Relaxed structures: CoPt2Ni

In CoPt2Ni, every Ni atom was replaced by Fe, Cu or Pd. Each began in the structure of CoPt2Ni, and the atoms and the lattice relaxed within its symmetry.

CoPt2Ni (P4/mmm), spin-polarized, relaxed in WC (GPAW) (doubtful):
{"group": "P4/mmm", "cell": {"a": 2.676, "c": 7.268}, "sites": [["Co", "1a", 0, 0, 0], ["Ni", "1b", 0, 0, 0.5], ["Pt", "2h", 0.5, 0.5, 0.2487]]}

CoPt2Ni (P4/mmm), spin-polarized, relaxed in OFR2 (VASP):
{"group": "P4/mmm", "cell": {"a": 2.67, "c": 7.264}, "sites": [["Co", "1a", 0, 0, 0], ["Ni", "1b", 0, 0, 0.5], ["Pt", "2h", 0.5, 0.5, 0.249]]}

CoPt2Fe (P4/mmm), spin-polarized, relaxed in WC (GPAW) (doubtful):
{"group": "P4/mmm", "cell": {"a": 2.677, "c": 7.444}, "sites": [["Co", "1a", 0, 0, 0], ["Fe", "1b", 0, 0, 0.5], ["Pt", "2h", 0.5, 0.5, 0.2473]]}

CoPt2Fe (P4/mmm), spin-polarized, relaxed in r2SCAN (GPAW):
{"group": "P4/mmm", "cell": {"a": 2.706, "c": 7.5}, "sites": [["Co", "1a", 0, 0, 0], ["Fe", "1b", 0, 0, 0.5], ["Pt", "2h", 0.5, 0.5, 0.2469]]}

CoPt2Cu (P4/mmm), spin-polarized, relaxed in WC (GPAW) (doubtful):
{"group": "P4/mmm", "cell": {"a": 2.71, "c": 7.218}, "sites": [["Co", "1a", 0, 0, 0], ["Cu", "1b", 0, 0, 0.5], ["Pt", "2h", 0.5, 0.5, 0.2447]]}

CoPt2Cu (P4/mmm), spin-polarized, relaxed in r2SCAN (GPAW):
{"group": "P4/mmm", "cell": {"a": 2.724, "c": 7.272}, "sites": [["Co", "1a", 0, 0, 0], ["Cu", "1b", 0, 0, 0.5], ["Pt", "2h", 0.5, 0.5, 0.2469]]}

CoPt2Pd (P4/mmm), spin-polarized, relaxed in PBEsol (VASP) (doubtful):
{"group": "P4/mmm", "cell": {"a": 2.705, "c": 7.567}, "sites": [["Co", "1a", 0, 0, 0], ["Pd", "1b", 0, 0, 0.5], ["Pt", "2h", 0.5, 0.5, 0.2315]]}

CoPt2Pd (P4/mmm), held on the lattice of CoPt2Ni, spin-polarized, relaxed in PBEsol (VASP) (doubtful):
{"group": "P4/mmm", "cell": {"a": 2.667, "c": 7.236}, "sites": [["Co", "1a", 0, 0, 0], ["Pd", "1b", 0, 0, 0.5], ["Pt", "2h", 0.5, 0.5, 0.2319]]}
